Crystal record: Ga4AlAs3PSb (Cm)

This crystal was modelled from Ga4AlAs4Sb (Cm; itself made from GaAs by substitution) by replacing 25% of the As by P in an ordered pattern.

The geometry is from PBEsol (420 eV cutoff) under symmetry constraints. Values from the machine-learned potential SevenNet-l3i5 follow a separate relaxation.

Computing times, on virtual CPUs of a shared Intel Xeon (Granite Rapids) server
Method | k-points | One run
PBEsol | 6×5×6 | 5.1 min on 1 CPU
SevenNet-l3i5 | n/a | under 1 s on 1 CPU
One run is the wall time to compute the 10-atom cell from scratch, at fixed geometry with those k-points, plus any analysis of its bands, orbitals and charges, which differs between methods.

The formation energy's elemental references include orthorhombic P.

{"space_group": "Cm (No. 8)", "abc_angstrom": [20.971, 4.042, 5.699], "angles": [90, 105.73, 90], "sites": [["Al", "2a", 0.0069, 0, 0.0292], ["Ga", "2a", 0.5966, 0, 0.6005], ["Ga", "2a", 0.2006, 0, 0.2038], ["Ga", "2a", 0.7928, 0, 0.7958], ["Ga", "2a", 0.4032, 0, 0.3716], ["P", "2a", 0.5033, 0, 0.2532], ["As", "2a", 0.1016, 0, 0.8531], ["As", "2a", 0.6954, 0, 0.4451], ["As", "2a", 0.2985, 0, 0.0462], ["Sb", "2a", 0.9011, 0, 0.6514]]}

Al has 1 As at 2.46, 2 P at 2.40 and 1 Sb at 2.64 Å.

Property | PBEsol | SevenNet-l3i5
Band gap (eV) | 0.48 | n/a
Formation energy (eV/atom) | −0.296 | −0.337
Volume per atom (Å³) | 23.25 | 24.20
Bulk modulus (GPa) | n/a | 61
Harmonic-mean electron mass (m_e) | 0.048 | n/a
Harmonic-mean hole mass (m_e) | 0.27 | n/a

In PBEsol the gap is nearly direct; the valence edge is mainly Sb p, As p and Ga p; the conduction edge is mainly Ga s and As s.

At 0 K, SevenNet-l3i5 finds no imaginary vibration in a supercell of 80 atoms.